Relaxed structures: InGaZnO4

In InGaZnO4, one Ga atom in 4 was replaced by Nb or W. All runs used one cell of 28 atoms, in which the atoms and the lattice relaxed.

InGaZnO4 (R3m), relaxed in GAM (VASP):
{"group": "R3m", "cell": {"a": 3.383, "c": 26.342}, "sites": [["Ga", "3a", 0, 0, 0.4318], ["In", "3a", 0, 0, 0.2151], ["O", "3a", 0, 0, 0.0978], ["O", "3a", 0, 0, 0.355], ["O", "3a", 0, 0, 0.5076], ["O", "3a", 0, 0, 0.9223], ["Zn", "3a", 0, 0, 0.999]]}

InGaZnO4 (R3m), relaxed in HISS (our DFT code):
{"group": "R3m", "cell": {"a": 3.285, "c": 25.683}, "sites": [["Ga", "3a", 0, 0, 0.5685], ["In", "3a", 0, 0, 0.7849], ["O", "3a", 0, 0, 0.0773], ["O", "3a", 0, 0, 0.4928], ["O", "3a", 0, 0, 0.6449], ["O", "3a", 0, 0, 0.9023], ["Zn", "3a", 0, 0, 0.0008]]}

Nb substituting for Ga in InGaZnO4 (R3m), 1 in 4, spin-polarized, relaxed in r2SCAN (our DFT code):
{"group": "R3m", "cell": {"a": 6.703, "c": 26.05}, "sites": [["Ga", "9b", 0.0032, 0.5016, 0.0682], ["In", "3a", 0, 0, 0.2851], ["In", "9b", 0.0027, 0.5014, 0.283], ["Nb", "3a", 0, 0, 0.0691], ["O", "3a", 0, 0, 0.1495], ["O", "3a", 0, 0, 0.403], ["O", "3a", 0, 0, 0.5756], ["O", "3a", 0, 0, 0.9901], ["O", "9b", 0.0048, 0.5024, 0.4025], ["O", "9b", 0.1674, 0.3349, 0.9109], ["O", "9b", 0.1675, 0.3351, 0.3268], ["O", "9b", 0.1677, 0.3354, 0.4773], ["Zn", "3a", 0, 0, 0.4994], ["Zn", "9b", 0.0052, 0.5026, 0.5025]]}

Nb substituting for Ga in InGaZnO4 (R3m), 1 in 4, spin-polarized, relaxed in PBEsol (our DFT code) (doubtful):
{"group": "R3m", "cell": {"a": 6.747, "c": 25.996}, "sites": [["Ga", "9b", 0.1691, 0.3383, 0.7651], ["In", "3a", 0, 0, 0.2143], ["In", "9b", 0.1692, 0.3385, 0.5512], ["Nb", "3a", 0, 0, 0.4313], ["O", "3a", 0, 0, 0.0958], ["O", "3a", 0, 0, 0.3528], ["O", "3a", 0, 0, 0.5074], ["O", "3a", 0, 0, 0.9257], ["O", "9b", 0.0011, 0.5005, 0.9221], ["O", "9b", 0.0047, 0.5024, 0.5061], ["O", "9b", 0.0059, 0.5029, 0.3564], ["O", "9b", 0.0064, 0.5032, 0.0972], ["Zn", "3a", 0, 0, 0.0018], ["Zn", "9b", 0.1705, 0.3409, 0.3303]]}

Nb substituting for Ga in InGaZnO4 (R3m), 1 in 4, spin-polarized, relaxed in GAM (VASP) (doubtful):
{"group": "R3m", "cell": {"a": 6.905, "c": 26.517}, "sites": [["Ga", "9b", 0.0059, 0.503, 0.5679], ["In", "3a", 0, 0, 0.7852], ["In", "9b", 0.0046, 0.5023, 0.7825], ["Nb", "3a", 0, 0, 0.5682], ["O", "3a", 0, 0, 0.0754], ["O", "3a", 0, 0, 0.493], ["O", "3a", 0, 0, 0.6467], ["O", "3a", 0, 0, 0.904], ["O", "9b", 0.0004, 0.5002, 0.0783], ["O", "9b", 0.1691, 0.3381, 0.8271], ["O", "9b", 0.1694, 0.3389, 0.9767], ["O", "9b", 0.1733, 0.3466, 0.2363], ["Zn", "3a", 0, 0, 0.9989], ["Zn", "9b", 0.0062, 0.5031, 0.0026]]}

Nb substituting for Ga in InGaZnO4 (R3m), 1 in 4, spin-polarized, relaxed in r2SCAN+rVV10 (our DFT code):
{"group": "R3m", "cell": {"a": 6.688, "c": 25.948}, "sites": [["Ga", "9b", 0.1683, 0.3366, 0.7651], ["In", "3a", 0, 0, 0.2151], ["In", "9b", 0.168, 0.336, 0.5502], ["Nb", "3a", 0, 0, 0.4307], ["O", "3a", 0, 0, 0.097], ["O", "3a", 0, 0, 0.3502], ["O", "3a", 0, 0, 0.51], ["O", "3a", 0, 0, 0.9244], ["O", "9b", 0.0013, 0.5007, 0.9225], ["O", "9b", 0.0015, 0.5007, 0.5065], ["O", "9b", 0.0019, 0.501, 0.356], ["O", "9b", 0.1693, 0.3387, 0.4308], ["Zn", "3a", 0, 0, 0.0005], ["Zn", "9b", 0.1694, 0.3389, 0.3309]]}

W substituting for Ga in InGaZnO4 (R3m), 1 in 4, spin-polarized, relaxed in r2SCAN (our DFT code):
{"group": "R3m", "cell": {"a": 6.716, "c": 25.967}, "sites": [["Ga", "9b", 0.0046, 0.5023, 0.0683], ["In", "3a", 0, 0, 0.2851], ["In", "9b", 0.0027, 0.5014, 0.2831], ["O", "3a", 0, 0, 0.1491], ["O", "3a", 0, 0, 0.4032], ["O", "3a", 0, 0, 0.5756], ["O", "3a", 0, 0, 0.99], ["O", "9b", 0.1674, 0.3349, 0.911], ["O", "9b", 0.1675, 0.3351, 0.736], ["O", "9b", 0.1679, 0.3358, 0.3271], ["O", "9b", 0.168, 0.336, 0.4771], ["W", "3a", 0, 0, 0.0687], ["Zn", "3a", 0, 0, 0.4993], ["Zn", "9b", 0.0039, 0.502, 0.5022]]}

W substituting for Ga in InGaZnO4 (R3m), 1 in 4, spin-polarized, relaxed in PBEsol (our DFT code):
{"group": "R3m", "cell": {"a": 6.733, "c": 25.921}, "sites": [["Ga", "9b", 0.0052, 0.5026, 0.5683], ["In", "3a", 0, 0, 0.7852], ["In", "9b", 0.003, 0.5015, 0.7828], ["O", "3a", 0, 0, 0.0753], ["O", "3a", 0, 0, 0.4908], ["O", "3a", 0, 0, 0.6484], ["O", "3a", 0, 0, 0.9038], ["O", "9b", 0.1675, 0.335, 0.411], ["O", "9b", 0.1681, 0.3362, 0.8272], ["O", "9b", 0.1687, 0.3373, 0.9772], ["O", "9b", 0.1695, 0.3391, 0.2361], ["W", "3a", 0, 0, 0.5686], ["Zn", "3a", 0, 0, 0.9989], ["Zn", "9b", 0.0042, 0.5021, 0.0023]]}

W substituting for Ga in InGaZnO4 (R3m), 1 in 4, spin-polarized, relaxed in GAM (VASP):
{"group": "R3m", "cell": {"a": 6.874, "c": 26.497}, "sites": [["Ga", "9b", 0.1693, 0.3385, 0.7652], ["In", "3a", 0, 0, 0.215], ["In", "9b", 0.1679, 0.3357, 0.5501], ["O", "3a", 0, 0, 0.0965], ["O", "3a", 0, 0, 0.352], ["O", "3a", 0, 0, 0.5101], ["O", "3a", 0, 0, 0.9238], ["O", "9b", 0.0016, 0.5008, 0.9218], ["O", "9b", 0.0026, 0.5013, 0.5064], ["O", "9b", 0.0034, 0.5017, 0.3563], ["O", "9b", 0.0079, 0.504, 0.0973], ["W", "3a", 0, 0, 0.4321], ["Zn", "3a", 0, 0, 0.0007], ["Zn", "9b", 0.1679, 0.3358, 0.331]]}

W substituting for Ga in InGaZnO4 (R3m), 1 in 4, spin-polarized, relaxed in r2SCAN+rVV10 (our DFT code):
{"group": "R3m", "cell": {"a": 6.695, "c": 25.897}, "sites": [["Ga", "9b", 0.0044, 0.5022, 0.0684], ["In", "3a", 0, 0, 0.2851], ["In", "9b", 0.0028, 0.5014, 0.283], ["O", "3a", 0, 0, 0.1492], ["O", "3a", 0, 0, 0.4031], ["O", "3a", 0, 0, 0.5756], ["O", "3a", 0, 0, 0.99], ["O", "9b", 0.1672, 0.3344, 0.736], ["O", "9b", 0.1675, 0.3349, 0.9109], ["O", "9b", 0.1679, 0.3359, 0.3271], ["O", "9b", 0.168, 0.3359, 0.4772], ["W", "3a", 0, 0, 0.0687], ["Zn", "3a", 0, 0, 0.4993], ["Zn", "9b", 0.004, 0.502, 0.5022]]}
